Relaxed structures: LuSi2NbO8

One point defect at a time was put into LuSi2NbO8: O vacancy (site 1 of 2); Si vacancy (site 1 of 2); Lu vacancy. The perfect cell has 60 atoms. Its lattice was held, and the atoms relaxed.

LuSi2NbO8 (I-4), relaxed in HSE06:
{"group": "I-4", "cell": {"a": 4.703, "c": 10.57}, "sites": [["Lu", "2d", 0, 0.5, 0.75], ["Nb", "2b", 0, 0, 0.5], ["O", "8g", 0.1463, 0.7568, 0.3332], ["O", "8g", 0.1719, 0.2648, 0.9312], ["Si", "2a", 0, 0, 0], ["Si", "2c", 0, 0.5, 0.25]]}

A neutral O vacancy (site 1 of 2) in LuSi2NbO8 (I-4), 60-atom cell, relaxed in HSE06:
59
Lattice="2.3516 -7.0547 5.2851 7.0547 2.3516 5.2851 -7.0547 -2.3516 5.2851" pbc="T T T"
Si 0.008 -2.359 2.631
Lu 2.377 0.02 2.633
O 0.694 -3.565 3.512
O -0.677 -1.151 3.513
O 3.166 -3.614 4.546
O -3.163 -1.12 4.548
O 1.568 -1.123 4.541
O 1.55 -5.808 4.55
O -1.539 -3.575 4.561
Nb 0.037 -0.024 5.243
Nb -0.016 -4.715 5.276
Si 2.362 -2.375 5.278
Si -2.35 -2.342 5.301
Nb 4.698 0.005 5.277
O -3.596 -3.166 6.014
O 1.102 -3.156 6.01
O -1.119 -1.501 6.027
O 3.593 -1.548 6.01
O 5.806 1.546 6.009
O -5.837 -4.017 7.04
O -1.157 -4.012 7.04
O 5.842 -0.682 7.046
O 3.55 0.684 7.048
O -3.569 -5.412 7.071
O 1.134 -5.394 7.053
O 3.55 -4.006 7.052
O 1.102 -0.656 7.057
Lu 0.001 -7.068 7.93
Si -2.353 -4.712 7.932
Si 2.346 -4.703 7.925
Lu -0.01 -2.352 7.93
Lu 4.702 -2.347 7.933
Si 2.344 -0.003 7.928
O -3.039 -8.197 8.806
O -1.641 -5.901 8.821
O 3.042 -5.913 8.796
O -3.029 -3.491 8.803
O 1.647 -3.517 8.829
O 6.357 -3.481 8.832
O -1.658 -1.178 8.784
O 3.02 -1.223 8.797
O -0.804 -3.454 9.842
O 0.809 -1.251 9.847
O 0.813 -5.979 9.9
O 5.501 -5.954 9.85
O 3.888 -3.454 9.855
Nb -2.336 -7.06 10.58
Si -0.004 -4.704 10.567
Si 4.695 -4.706 10.577
Nb 2.345 -2.358 10.582
Si -0.001 -0.002 10.568
O -3.459 -8.597 11.298
O -1.241 -5.502 11.314
O 3.432 -5.509 11.296
O 1.232 -3.929 11.334
O 5.937 -3.902 11.313
O -1.194 -7.715 12.321
Si 0.09 -6.97 13.14
Lu 2.33 -4.744 13.21

A neutral O vacancy (site 1 of 2) in LuSi2NbO8 (I-4), 60-atom cell, relaxed in PBEsol:
59
Lattice="2.3555 -7.0665 5.2589 7.0665 2.3555 5.2589 -7.0665 -2.3555 5.2589" pbc="T T T"
Si 0.007 -2.365 2.617
Lu 2.379 0.019 2.618
O 0.707 -3.575 3.5
O -0.688 -1.151 3.5
O 1.553 -5.814 4.507
O -1.543 -3.577 4.521
O 3.17 -3.623 4.501
O -3.167 -1.123 4.507
O 1.575 -1.124 4.501
Nb 0.043 -0.025 5.214
Nb -0.017 -4.723 5.25
Si 2.367 -2.381 5.252
Si -2.354 -2.345 5.281
Nb 4.704 0.006 5.251
O -3.607 -3.171 6.001
O 1.101 -3.158 5.999
O 3.602 -1.552 5.997
O -1.12 -1.497 6.017
O 5.813 1.551 5.997
O -3.576 -5.436 7.032
O 1.132 -5.416 7.012
O -5.844 -4.013 7.001
O -1.159 -4.002 6.998
O 3.558 -3.997 7.008
O 1.099 -0.666 7.018
O 5.847 -0.695 7.006
O 3.558 0.699 7.008
Lu 0.002 -7.081 7.893
Si -2.356 -4.719 7.894
Si 2.35 -4.71 7.882
Lu -0.01 -2.354 7.892
Lu 4.71 -2.348 7.895
Si 2.349 -0.003 7.89
O -1.647 -1.176 8.745
O -3.054 -8.207 8.768
O -1.625 -5.908 8.788
O 3.061 -5.923 8.754
O -3.048 -3.493 8.763
O 1.633 -3.526 8.793
O 6.35 -3.487 8.796
O 3.035 -1.231 8.758
O 0.815 -5.998 9.84
O 5.509 -5.966 9.784
O -0.806 -3.456 9.775
O 3.897 -3.457 9.789
O 0.809 -1.255 9.781
Nb -2.338 -7.073 10.529
Si -0.004 -4.712 10.508
Si 4.703 -4.714 10.525
Nb 2.349 -2.365 10.53
Si -0.002 -0.003 10.513
O -3.466 -8.612 11.259
O -1.237 -5.512 11.281
O 3.432 -5.516 11.256
O 1.234 -3.94 11.296
O 5.948 -3.91 11.278
O -1.197 -7.744 12.255
Si 0.092 -6.975 13.07
Lu 2.335 -4.751 13.145

A neutral O vacancy (site 1 of 2) in LuSi2NbO8 (I-4), 60-atom cell, relaxed in r2SCAN:
59
Lattice="2.3553 -7.0658 5.2873 7.0658 2.3553 5.2873 -7.0658 -2.3553 5.2873" pbc="T T T"
Si 0.007 -2.363 2.633
Lu 2.377 0.017 2.635
O 0.7 -3.568 3.511
O -0.683 -1.154 3.51
O 1.561 -5.817 4.545
O 3.161 -3.618 4.539
O -3.16 -1.123 4.542
O 1.58 -1.127 4.535
O -1.55 -3.579 4.555
Nb 0.036 -0.023 5.245
Nb -0.014 -4.721 5.279
Si 2.365 -2.378 5.28
Si -2.354 -2.346 5.303
Nb 4.704 0.004 5.281
O -3.601 -3.163 6.024
O 1.105 -3.152 6.022
O 3.598 -1.559 6.021
O -1.123 -1.512 6.037
O 5.816 1.557 6.019
O -5.849 -4.02 7.047
O -1.159 -4.014 7.047
O -3.573 -5.423 7.079
O 1.138 -5.406 7.06
O 3.554 -4.008 7.058
O 1.106 -0.662 7.065
O 5.852 -0.688 7.054
O 3.554 0.69 7.055
Lu 0.001 -7.078 7.934
Si -2.356 -4.718 7.936
Si 2.35 -4.71 7.928
Lu -0.009 -2.356 7.933
Lu 4.708 -2.349 7.936
Si 2.348 -0.002 7.932
O -3.047 -8.211 8.806
O -1.64 -5.908 8.821
O 3.051 -5.919 8.796
O -3.037 -3.495 8.802
O 1.647 -3.523 8.829
O 6.365 -3.487 8.827
O -1.653 -1.174 8.781
O 3.03 -1.223 8.798
O 5.504 -5.96 9.845
O -0.797 -3.46 9.838
O 0.802 -1.251 9.844
O 0.805 -5.987 9.894
O 3.905 -3.461 9.851
Nb -2.341 -7.071 10.584
Si -0.005 -4.712 10.57
Si 4.702 -4.714 10.583
Nb 2.349 -2.363 10.586
Si -0.001 -0.003 10.573
O -3.467 -8.619 11.312
O -1.24 -5.504 11.327
O 3.439 -5.509 11.311
O 1.232 -3.946 11.348
O 5.946 -3.916 11.324
O -1.197 -7.734 12.331
Si 0.084 -6.984 13.146
Lu 2.336 -4.749 13.216

A neutral Si vacancy (site 1 of 2) in LuSi2NbO8 (I-4), 60-atom cell, spin-polarized, relaxed in HSE06:
{"group": "I-4", "cell": {"a": 10.517, "c": 10.57}, "sites": [["Lu", "2c", 0, 0.5, 0.25], ["Lu", "8g", 0.102, 0.1996, 0.7538], ["Nb", "2b", 0, 0, 0.5], ["Nb", "8g", 0.1028, 0.6933, 0.9962], ["O", "8g", 0.0108, 0.8769, 0.3318], ["O", "8g", 0.016, 0.372, 0.4275], ["O", "8g", 0.0202, 0.3025, 0.1656], ["O", "8g", 0.0273, 0.8218, 0.5685], ["O", "8g", 0.0705, 0.8594, 0.0652], ["O", "8g", 0.0706, 0.3884, 0.6674], ["O", "8g", 0.0799, 0.3291, 0.9288], ["O", "8g", 0.0883, 0.8246, 0.8352], ["O", "8g", 0.2053, 0.2694, 0.3329], ["O", "8g", 0.2207, 0.772, 0.4292], ["Si", "2d", 0, 0.5, 0.75], ["Si", "8g", 0.0994, 0.1943, 0.2487], ["Si", "8g", 0.1012, 0.7011, 0.5015]]}

A neutral Si vacancy (site 1 of 2) in LuSi2NbO8 (I-4), 60-atom cell, spin-polarized, relaxed in PBEsol:
{"group": "I-4", "cell": {"a": 10.534, "c": 10.518}, "sites": [["Lu", "2b", 0, 0, 0.5], ["Lu", "8g", 0.1024, 0.6999, 0.0047], ["Nb", "2d", 0, 0.5, 0.75], ["Nb", "8g", 0.1033, 0.1959, 0.2473], ["O", "8g", 0.0125, 0.377, 0.5822], ["O", "8g", 0.0164, 0.872, 0.6748], ["O", "8g", 0.0211, 0.8046, 0.4165], ["O", "8g", 0.0269, 0.3218, 0.8203], ["O", "8g", 0.0706, 0.8868, 0.9175], ["O", "8g", 0.0739, 0.3595, 0.315], ["O", "8g", 0.0792, 0.8295, 0.1778], ["O", "8g", 0.087, 0.3259, 0.0858], ["O", "8g", 0.2065, 0.768, 0.5835], ["O", "8g", 0.2199, 0.2717, 0.6771], ["Si", "2a", 0, 0, 0], ["Si", "8g", 0.0986, 0.6942, 0.499], ["Si", "8g", 0.1004, 0.2006, 0.7513]]}

A neutral Si vacancy (site 1 of 2) in LuSi2NbO8 (I-4), 60-atom cell, spin-polarized, relaxed in r2SCAN:
{"group": "I-4", "cell": {"a": 10.533, "c": 10.575}, "sites": [["Lu", "2a", 0, 0, 0], ["Lu", "8g", 0.1021, 0.6998, 0.504], ["Nb", "2c", 0, 0.5, 0.25], ["Nb", "8g", 0.1027, 0.1944, 0.7465], ["O", "8g", 0.0113, 0.3766, 0.0814], ["O", "8g", 0.0156, 0.8721, 0.1764], ["O", "8g", 0.0208, 0.8032, 0.9163], ["O", "8g", 0.0272, 0.321, 0.3192], ["O", "8g", 0.0708, 0.8882, 0.4181], ["O", "8g", 0.0719, 0.3605, 0.8152], ["O", "8g", 0.0805, 0.829, 0.6785], ["O", "8g", 0.0878, 0.3257, 0.5851], ["O", "8g", 0.2057, 0.769, 0.0822], ["O", "8g", 0.2199, 0.2721, 0.1784], ["Si", "2b", 0, 0, 0.5], ["Si", "8g", 0.0991, 0.6944, 0.9987], ["Si", "8g", 0.101, 0.201, 0.2511]]}

A neutral Lu vacancy in LuSi2NbO8 (I-4), 60-atom cell, spin-polarized, relaxed in HSE06:
{"group": "I-4", "cell": {"a": 10.517, "c": 10.57}, "sites": [["Lu", "8g", 0.102, 0.2011, 0.2493], ["Nb", "2a", 0, 0, 0], ["Nb", "8g", 0.0991, 0.6861, 0.5007], ["O", "8g", 0.0118, 0.8726, 0.8342], ["O", "8g", 0.0199, 0.3689, 0.9357], ["O", "8g", 0.0244, 0.2952, 0.6547], ["O", "8g", 0.0304, 0.8234, 0.0704], ["O", "8g", 0.0709, 0.8775, 0.5693], ["O", "8g", 0.074, 0.3912, 0.1671], ["O", "8g", 0.082, 0.3295, 0.4264], ["O", "8g", 0.0865, 0.8267, 0.3319], ["O", "8g", 0.2065, 0.2753, 0.8303], ["O", "8g", 0.2246, 0.7737, 0.9326], ["Si", "2b", 0, 0, 0.5], ["Si", "2c", 0, 0.5, 0.25], ["Si", "8g", 0.1003, 0.1961, 0.7504], ["Si", "8g", 0.103, 0.7028, 0.001]]}

A neutral Lu vacancy in LuSi2NbO8 (I-4), 60-atom cell, spin-polarized, relaxed in PBEsol:
{"group": "I-4", "cell": {"a": 10.534, "c": 10.518}, "sites": [["Lu", "8g", 0.1002, 0.2007, 0.2488], ["Nb", "2a", 0, 0, 0], ["Nb", "8g", 0.0961, 0.6893, 0.5037], ["O", "8g", 0.0118, 0.87, 0.8322], ["O", "8g", 0.0214, 0.3682, 0.9341], ["O", "8g", 0.0282, 0.3039, 0.6521], ["O", "8g", 0.0296, 0.8241, 0.0714], ["O", "8g", 0.075, 0.3909, 0.1664], ["O", "8g", 0.0754, 0.8813, 0.5718], ["O", "8g", 0.0835, 0.3309, 0.4229], ["O", "8g", 0.0882, 0.8254, 0.3336], ["O", "8g", 0.2088, 0.2772, 0.8286], ["O", "8g", 0.2245, 0.7748, 0.9324], ["Si", "2b", 0, 0, 0.5], ["Si", "2c", 0, 0.5, 0.25], ["Si", "8g", 0.0993, 0.2016, 0.7463], ["Si", "8g", 0.102, 0.7029, 0.9991]]}

A neutral Lu vacancy in LuSi2NbO8 (I-4), 60-atom cell, spin-polarized, relaxed in r2SCAN:
{"group": "I-4", "cell": {"a": 10.533, "c": 10.575}, "sites": [["Lu", "8g", 0.1012, 0.2012, 0.2489], ["Nb", "2a", 0, 0, 0], ["Nb", "8g", 0.0977, 0.6863, 0.5025], ["O", "8g", 0.0118, 0.8713, 0.8327], ["O", "8g", 0.0188, 0.3687, 0.9349], ["O", "8g", 0.0261, 0.2985, 0.6537], ["O", "8g", 0.0301, 0.8231, 0.0708], ["O", "8g", 0.0732, 0.8801, 0.5707], ["O", "8g", 0.0739, 0.3915, 0.167], ["O", "8g", 0.0837, 0.3294, 0.4247], ["O", "8g", 0.0872, 0.8268, 0.3324], ["O", "8g", 0.2069, 0.2761, 0.8285], ["O", "8g", 0.2244, 0.7748, 0.9331], ["Si", "2b", 0, 0, 0.5], ["Si", "2c", 0, 0.5, 0.25], ["Si", "8g", 0.0995, 0.1984, 0.7483], ["Si", "8g", 0.1032, 0.7032, 0.0006]]}
